Relaxed structures: NbC

One point defect at a time was put into strained NbC: C vacancy; C interstitial. The perfect cell has 32 atoms. Its lattice was held, and the atoms relaxed.

A neutral C vacancy in NbC (I4/mmm), under +1.6% of biaxial strain in the (001) plane, 32-atom cell, relaxed in PBE (VASP):
{"group": "I4/mmm", "cell": {"a": 9.109, "c": 8.906}, "sites": [["C", "2b", 0, 0, 0.5], ["C", "4c", 0, 0.5, 0], ["C", "8h", 0.2488, 0.2488, 0], ["C", "16n", 0, 0.2481, 0.2482], ["Nb", "4d", 0, 0.5, 0.25], ["Nb", "4e", 0, 0, 0.2629], ["Nb", "8f", 0.25, 0.25, 0.25], ["Nb", "8i", 0, 0.2664, 0], ["Nb", "8j", 0, 0.2503, 0.5]]}

A neutral C interstitial in NbC (I4/mmm), under +1.6% of biaxial strain in the (001) plane, 32-atom cell, relaxed in PBE (VASP):
{"group": "Fmm2", "cell": {"a": 12.882, "b": 12.882, "c": 8.906}, "sites": [["C", "4a", 0, 0, 0.3093], ["C", "8c", 0, 0.1256, 0.6238], ["C", "8c", 0, 0.1342, 0.1188], ["C", "8d", 0.1057, 0, 0.3729], ["C", "8d", 0.1274, 0, 0.8711], ["C", "16e", 0.1284, 0.2433, 0.8752], ["C", "16e", 0.2496, 0.1232, 0.1232], ["Nb", "8c", 0, 0.1176, 0.8686], ["Nb", "8c", 0, 0.1527, 0.3862], ["Nb", "8d", 0.1204, 0, 0.1167], ["Nb", "8d", 0.1315, 0, 0.6262], ["Nb", "16e", 0.1275, 0.246, 0.1247], ["Nb", "16e", 0.2474, 0.1249, 0.8735]]}
